Relaxed structures: YNi2Si2

In YNi2Si2, one Ni atom in 10 was replaced by Al or Ag. All runs used one cell of 25 atoms, in which the atoms and the lattice relaxed.

YNi2Si2 (I4/mmm), relaxed in PBE (Quantum ESPRESSO):
{"group": "I4/mmm", "cell": {"a": 3.97, "c": 9.549}, "sites": [["Ni", "4d", 0, 0.5, 0.25], ["Si", "4e", 0, 0, 0.373], ["Y", "2a", 0, 0, 0]]}

Al substituting for Ni in YNi2Si2 (I4/mmm), 1 in 10, relaxed in PBE (Quantum ESPRESSO):
{"group": "I-4", "cell": {"a": 8.855, "c": 9.727}, "sites": [["Al", "2d", 0, 0.5, 0.75], ["Ni", "2c", 0, 0.5, 0.25], ["Ni", "8g", 0.0968, 0.2068, 0.7479], ["Ni", "8g", 0.0996, 0.1987, 0.2517], ["Si", "4e", 0, 0, 0.3734], ["Si", "8g", 0.1011, 0.7026, 0.1316], ["Si", "8g", 0.1045, 0.7108, 0.8847], ["Y", "2a", 0, 0, 0], ["Y", "8g", 0.0986, 0.7, 0.4954]]}

Ag substituting for Ni in YNi2Si2 (I4/mmm), 1 in 10, relaxed in PBE (Quantum ESPRESSO):
{"group": "I-4", "cell": {"a": 8.941, "c": 9.628}, "sites": [["Ag", "2d", 0, 0.5, 0.75], ["Ni", "2c", 0, 0.5, 0.25], ["Ni", "8g", 0.0967, 0.2007, 0.2518], ["Ni", "8g", 0.0996, 0.1998, 0.7486], ["Si", "4e", 0, 0, 0.373], ["Si", "8g", 0.1013, 0.7007, 0.1292], ["Si", "8g", 0.1064, 0.7135, 0.8803], ["Y", "2a", 0, 0, 0], ["Y", "8g", 0.099, 0.7006, 0.4969]]}

Ag substituting for Ni in YNi2Si2 (I4/mmm), 1 in 10, relaxed in r2SCAN (VASP):
{"group": "I-4", "cell": {"a": 8.9, "c": 9.55}, "sites": [["Ag", "2d", 0, 0.5, 0.75], ["Ni", "2c", 0, 0.5, 0.25], ["Ni", "8g", 0.0963, 0.2008, 0.2516], ["Ni", "8g", 0.0996, 0.1997, 0.7486], ["Si", "4e", 0, 0, 0.3716], ["Si", "8g", 0.1015, 0.7007, 0.1302], ["Si", "8g", 0.1065, 0.7136, 0.8791], ["Y", "2a", 0, 0, 0], ["Y", "8g", 0.0989, 0.7006, 0.4969]]}
